Monoclinic TaNb5Bi6 from first principles

This crystal was derived from TaNb5P6 (Cm; itself made from NbP by substitution) by replacing P by Bi.

We optimised the atoms and lattice with plane-wave r2SCAN in VASP, keeping the symmetry. For comparison we relaxed it with LDA (VASP) and the machine-learned potential PET-MAD-S 1.6.

Computing times, on virtual CPUs of a shared server
Method | k-points | One run
r2SCAN (VASP) | 7×7×2 | not given
r2SCAN (GPAW) | 7×7×2 | 48 min on 8 CPUs
LDA (VASP) | 7×7×2 | not given
PET-MAD-S 1.6 | n/a | under 1 s on 1 CPU
One run is the wall time to compute the 12-atom cell from scratch, at fixed geometry with those k-points, plus any analysis of its bands, orbitals and charges, which differs between methods.

The crystal is monoclinic (Cm). Its primitive cell in extended XYZ format, in Å:
12
Lattice="0 -3.827 0 -6.556 1.9135 0.0848 3.2228 0 -11.0369" pbc="T T T"
Bi -0.977 0 -0.283
Bi -3.988 -1.913 -1.164
Bi 0.101 0 -3.961
Bi -2.907 -1.913 -4.843
Bi 1.179 0 -7.643
Bi -1.831 -1.913 -8.516
Nb -2.491 0 -2.725
Nb 1.587 -1.913 -5.522
Nb -1.412 0 -6.4
Nb 2.666 -1.913 -9.207
Nb -0.346 0 -10.08
Ta 0.508 -1.913 -1.844

At 0 K, PET-MAD-S 1.6 finds no imaginary vibration in a supercell of 48 atoms. In r2SCAN it is unstable against its elements.

Property | Method and value
Formation energy (eV/atom) | r2SCAN gives 0.302, LDA gives 0.258, PET-MAD-S 1.6 gives 0.238
Volume per atom (Å³) | r2SCAN gives 22.99, LDA gives 21.99, PET-MAD-S 1.6 gives 23.01
Bulk modulus (GPa) | PET-MAD-S 1.6 gives 123

It has no band gap in r2SCAN.